Relaxed structures: AuInTe2

In AuInTe2, one Te atom in 14 (next to 3 Au and 1 In) was replaced by As, Br or Sb. All runs used one cell of 28 atoms, in which the atoms and the lattice relaxed.

AuInTe2 (R3m), relaxed in r2SCAN (VASP):
{"group": "R3m", "cell": {"a": 4.585, "c": 22.422}, "sites": [["Au", "3a", 0, 0, 0.4779], ["In", "3a", 0, 0, 0.0118], ["Te", "3a", 0, 0, 0.1356], ["Te", "3a", 0, 0, 0.6247]]}

As substituting for Te (next to 3 Au and 1 In) in AuInTe2 (R3m), 1 in 14, relaxed in r2SCAN (VASP):
{"group": "R3", "cell": {"a": 12.007, "c": 22.644}, "sites": [["As", "3a", 0, 0, 0.1494], ["Au", "3a", 0, 0, 0.8104], ["Au", "9b", 0.0475, 0.8078, 0.4767], ["Au", "9b", 0.1549, 0.4464, 0.8118], ["In", "3a", 0, 0, 0.2637], ["In", "9b", 0.0476, 0.8078, 0.9399], ["In", "9b", 0.1431, 0.4267, 0.273], ["Te", "3a", 0, 0, 0.6596], ["Te", "9b", 0.0472, 0.8115, 0.3269], ["Te", "9b", 0.0538, 0.8116, 0.8171], ["Te", "9b", 0.1403, 0.426, 0.1502], ["Te", "9b", 0.1429, 0.4285, 0.6601]]}

As substituting for Te (next to 3 Au and 1 In) in AuInTe2 (R3m), 1 in 14, relaxed in PBEsol (VASP):
{"group": "R3", "cell": {"a": 11.908, "c": 21.976}, "sites": [["As", "3a", 0, 0, 0.8516], ["Au", "3a", 0, 0, 0.2018], ["Au", "9b", 0.0433, 0.2222, 0.8638], ["Au", "9b", 0.1423, 0.7154, 0.2011], ["In", "3a", 0, 0, 0.7339], ["In", "9b", 0.0489, 0.2402, 0.39], ["In", "9b", 0.1418, 0.7141, 0.7227], ["Te", "3a", 0, 0, 0.3341], ["Te", "9b", 0.0477, 0.2379, 0.999], ["Te", "9b", 0.0488, 0.2409, 0.5164], ["Te", "9b", 0.1444, 0.7191, 0.8491], ["Te", "9b", 0.146, 0.7136, 0.3341]]}

Br substituting for Te (next to 3 Au and 1 In) in AuInTe2 (R3m), 1 in 14, relaxed in r2SCAN (VASP):
{"group": "R3", "cell": {"a": 12.279, "c": 22.085}, "sites": [["Au", "3a", 0, 0, 0.1911], ["Au", "9b", 0.0354, 0.4316, 0.5396], ["Au", "9b", 0.1587, 0.7276, 0.2072], ["Br", "3a", 0, 0, 0.8357], ["In", "3a", 0, 0, 0.7201], ["In", "9b", 0.0433, 0.2349, 0.3879], ["In", "9b", 0.1449, 0.7154, 0.7221], ["Te", "3a", 0, 0, 0.3341], ["Te", "9b", 0.0482, 0.2376, 0.0011], ["Te", "9b", 0.0583, 0.2376, 0.5135], ["Te", "9b", 0.1348, 0.7, 0.8476], ["Te", "9b", 0.1434, 0.7154, 0.3372]]}

Br substituting for Te (next to 3 Au and 1 In) in AuInTe2 (R3m), 1 in 14, relaxed in PBEsol (VASP):
{"group": "R3", "cell": {"a": 12.138, "c": 21.935}, "sites": [["Au", "3a", 0, 0, 0.3424], ["Au", "9b", 0.048, 0.4407, 0.6861], ["Au", "9b", 0.1538, 0.7225, 0.3499], ["Br", "3a", 0, 0, 0.9815], ["In", "3a", 0, 0, 0.8641], ["In", "9b", 0.0444, 0.2351, 0.5294], ["In", "9b", 0.1434, 0.7151, 0.8647], ["Te", "3a", 0, 0, 0.4731], ["Te", "9b", 0.0476, 0.2368, 0.1426], ["Te", "9b", 0.0549, 0.2369, 0.6557], ["Te", "9b", 0.1365, 0.7031, 0.9908], ["Te", "9b", 0.1434, 0.7152, 0.4772]]}

Sb substituting for Te (next to 3 Au and 1 In) in AuInTe2 (R3m), 1 in 14, relaxed in r2SCAN (VASP):
{"group": "R3", "cell": {"a": 12.085, "c": 22.656}, "sites": [["Au", "3a", 0, 0, 0.3316], ["Au", "9b", 0.0467, 0.2341, 0.0017], ["Au", "9b", 0.1408, 0.7117, 0.3328], ["In", "3a", 0, 0, 0.8761], ["In", "9b", 0.0503, 0.2397, 0.536], ["In", "9b", 0.1411, 0.7144, 0.8683], ["Sb", "3a", 0, 0, 0.9986], ["Te", "3a", 0, 0, 0.4832], ["Te", "9b", 0.0456, 0.238, 0.6589], ["Te", "9b", 0.0477, 0.2393, 0.1495], ["Te", "9b", 0.1431, 0.7152, 0.9913], ["Te", "9b", 0.1436, 0.7144, 0.4816]]}

Sb substituting for Te (next to 3 Au and 1 In) in AuInTe2 (R3m), 1 in 14, relaxed in PBEsol (VASP):
{"group": "R3", "cell": {"a": 11.976, "c": 22.076}, "sites": [["Au", "3a", 0, 0, 0.2026], ["Au", "9b", 0.0472, 0.2354, 0.8679], ["Au", "9b", 0.1421, 0.7143, 0.2007], ["In", "3a", 0, 0, 0.7283], ["In", "9b", 0.0498, 0.2398, 0.3899], ["In", "9b", 0.1419, 0.7148, 0.722], ["Sb", "3a", 0, 0, 0.8537], ["Te", "3a", 0, 0, 0.334], ["Te", "9b", 0.0476, 0.2384, 0.516], ["Te", "9b", 0.0483, 0.2395, 0.9999], ["Te", "9b", 0.1435, 0.7152, 0.8481], ["Te", "9b", 0.1439, 0.7143, 0.3326]]}
